Computed properties of HgBe3S2Te2 (P3m1)

This crystal was modelled from HgZn3S2Te2 (P3m1; itself made from ZnTe by substitution) by replacing Zn by Be.

PBEsol: plane-wave DFT (VASP), gave the structure
PET-OMat-S: machine-learned potential, relaxed for itself

Computing times, on virtual CPUs of a shared server
Method | k-points | One run
PBEsol (VASP) | 11×11×3 | 4.5 min on 1 CPU
PET-OMat-S | n/a | under 1 s on 1 CPU
One run is the wall time to compute the 8-atom cell from scratch, at fixed geometry with those k-points, plus any analysis of its bands, orbitals and charges, which differs between methods.

An atom moved by 1.2 Å as the cell relaxed, so its bonds may not be those that it was built with. The cell's proportions changed by 42% as it relaxed. A machine-learned potential finds that this structure, once disturbed, distorts and gains at least 12 meV per atom. The density of states is a broadened average over interpolated bands, and can be 20% or more from the value at the Fermi level itself. The formation energy's elemental references include the S8 molecule.

Formation energy (eV/atom): PBEsol gives −0.445, PET-OMat-S gives −0.475
Volume per atom (Å³): PBEsol gives 20.94, PET-OMat-S gives 24.21
Density of states at E_F (states/eV per atom): PBEsol gives 0.22

It has no band gap in PBEsol, and the states at the Fermi level are mainly Te p and Hg s.

At 0 K, PET-OMat-S finds it unstable, with imaginary vibration in a supercell of 32 atoms (down to 48i cm⁻¹).

The crystal is trigonal (P3m1). Its primitive cell in extended XYZ format, in Å:
8
Lattice="-1.72 2.979 0 -1.72 -2.979 0 0 0 16.3478" pbc="T T T"
S -1.72 -0.993 4.103
S -1.72 -0.993 10.682
Be -1.72 0.993 4.49
Be -1.72 -0.993 8.639
Be -1.72 0.993 11.38
Te -1.72 0.993 7.353
Te -1.72 0.993 13.829
Hg -1.72 -0.993 0.828